Relaxed structures: HfNbCN

One point defect at a time was put into HfNbCN: N vacancy; Nb vacancy; Hf vacancy. The perfect cell has 28 atoms. Its lattice was held, and the atoms relaxed.

A neutral N vacancy in HfNbCN (R3m), 28-atom cell, relaxed in PBE:
{"group": "R3", "cell": {"a": 8.454, "c": 15.756}, "sites": [["C", "3a", 0, 0, 0.8584], ["C", "9b", 0.0476, 0.2384, 0.5245], ["C", "9b", 0.1428, 0.7133, 0.8595], ["Hf", "3a", 0, 0, 0.1094], ["Hf", "9b", 0.047, 0.2378, 0.7746], ["Hf", "9b", 0.1368, 0.7138, 0.1101], ["N", "9b", 0.0493, 0.239, 0.0236], ["N", "9b", 0.1426, 0.7148, 0.3568], ["Nb", "3a", 0, 0, 0.6048], ["Nb", "9b", 0.0486, 0.2481, 0.2697], ["Nb", "9b", 0.1444, 0.7149, 0.6049]]}

A neutral Nb vacancy in HfNbCN (R3m), 28-atom cell, relaxed in r2SCAN:
{"group": "R3", "cell": {"a": 8.429, "c": 15.724}, "sites": [["C", "3a", 0, 0, 0.2873], ["C", "9b", 0.0506, 0.248, 0.9537], ["C", "9b", 0.1441, 0.7156, 0.2873], ["Hf", "3a", 0, 0, 0.5386], ["Hf", "9b", 0.0521, 0.2336, 0.1972], ["Hf", "9b", 0.1493, 0.7157, 0.5417], ["N", "3a", 0, 0, 0.7857], ["N", "9b", 0.047, 0.2381, 0.4523], ["N", "9b", 0.1332, 0.7187, 0.7876], ["Nb", "9b", 0.0486, 0.2489, 0.7006], ["Nb", "9b", 0.1397, 0.7182, 0.0315]]}

A neutral Nb vacancy in HfNbCN (R3m), 28-atom cell, relaxed in PBE:
{"group": "R3", "cell": {"a": 8.454, "c": 15.756}, "sites": [["C", "3a", 0, 0, 0.5731], ["C", "9b", 0.0506, 0.2476, 0.2399], ["C", "9b", 0.1439, 0.7155, 0.5732], ["Hf", "3a", 0, 0, 0.8241], ["Hf", "9b", 0.0521, 0.2338, 0.4832], ["Hf", "9b", 0.1492, 0.716, 0.8271], ["N", "3a", 0, 0, 0.071], ["N", "9b", 0.0472, 0.2382, 0.7377], ["N", "9b", 0.1338, 0.7185, 0.0728], ["Nb", "9b", 0.0489, 0.2478, 0.9865], ["Nb", "9b", 0.1402, 0.718, 0.3174]]}

A neutral Hf vacancy in HfNbCN (R3m), 28-atom cell, relaxed in r2SCAN:
{"group": "R3", "cell": {"a": 8.429, "c": 15.724}, "sites": [["C", "3a", 0, 0, 0], ["C", "9b", 0.0466, 0.2357, 0.6685], ["C", "9b", 0.1388, 0.7161, 0.0035], ["Hf", "9b", 0.0519, 0.2445, 0.9202], ["Hf", "9b", 0.1391, 0.7207, 0.2492], ["N", "3a", 0, 0, 0.4998], ["N", "9b", 0.0496, 0.2486, 0.1631], ["N", "9b", 0.1429, 0.7127, 0.4994], ["Nb", "3a", 0, 0, 0.7469], ["Nb", "9b", 0.0494, 0.2245, 0.4097], ["Nb", "9b", 0.1628, 0.7242, 0.7534]]}
